Tetragonal La2AuCu from first principles

This crystal was built from La2AgCu (P4/mmm) by replacing Ag by Au.

How was it computed?
Our DFT code relaxed the cell in r2SCAN, with our DFT code's soft PAW datasets, plane waves to 500 eV, Gaussian smearing of 0.1 eV. A copy was also relaxed with the hybrid HSE06 (our DFT code).

Computing times, on virtual CPUs of a shared AMD EPYC server
Method | k-points | One run
r2SCAN (our DFT code) | 11×11×6 | 37 s on 1 CPU
r2SCAN (VASP) | 11×11×6 | not given
r2SCAN+SOC (our DFT code) | 11×11×6 | 1.8 min on 2 CPUs
HSE06 (our DFT code) | 9×9×5 | 42 s on 4 CPUs
One run is the wall time to compute the 4-atom cell from scratch, at fixed geometry with those k-points, plus any analysis of its bands, orbitals and charges, which differs between methods.

A machine-learned potential finds that this structure, once disturbed, distorts and gains at least 6 meV per atom. The plasma energy is the unscreened one, from the bands' slopes on the Fermi surface, which was sampled on a fine grid of its own, and not on the k-mesh. It is not the plasmon's energy, which is shifted by transitions between bands. Among metals that have been measured, Drude fits to optical data mostly come within 10% of such values for simple and noble metals. They are up to about 40% lower for transition metals and their compounds, and lower still for strongly correlated ones. The mean over directions is a root mean square. Spin-orbit coupling can matter with Au: in tests on metals with 5d elements, it lowered the plasma energy by 5% typically and 17% at most. The product ρλ of resistivity and mean free path follows from the Fermi surface alone, which was sampled on a fine grid of its own, and not on the k-mesh. It assumes one mean free path λ for all electrons, and gives neither ρ nor λ by itself. The smaller it is, the less resistivity a thin film's or wire's surfaces add. As a guide to real films it is rough: among metals that have been measured, fits to resistivity against thickness match it for some, and are larger for most, at times tenfold. The mean over directions is a harmonic one. Spin-orbit coupling can matter with Au: in tests on W and Pt, it raised ρλ by 10 to 25%. HSE06 tends to make a metal's bands too wide and its moments too large, so a GGA is often nearer to measurement.

Where are the atoms?
The crystal is tetragonal (P4/mmm). Its primitive cell in JSON:
{"lattice_angstrom": [[3.7155, 0.0, 0.0], [0.0, 3.7155, 0.0], [0.0, 0.0, 7.4059]], "species": ["Cu", "Au", "La", "La"], "fractional": [[0.5, 0.5, 0.0], [0.5, 0.5, 0.5], [0.0, 0.0, 0.241], [0.0, 0.0, 0.759]]}

What does the calculation predict?
Method | Formation energy (eV/atom) | Volume per atom (Å³) | Drude plasma energy (mean over directions), in eV | Resistivity times mean free path, ρλ (mean over directions), in 10⁻¹⁶ Ω m²
r2SCAN | −0.475 | 25.56 | 5.10 | 11.9
HSE06 | −0.476 | 26.11 | n/a | n/a

It has no band gap in r2SCAN. It has none in HSE06 either. GAM in the program VASP disagrees on the formation energy, giving −0.298 eV/atom. LDA in the program GPAW has no result, as it didn't converge within the allowed steps.

What is known of its stability?
At 0 K, r2SCAN finds no imaginary vibration at the zone centre, though the machine-learned potential PET-OMat-S finds a vibration that is very soft or unstable.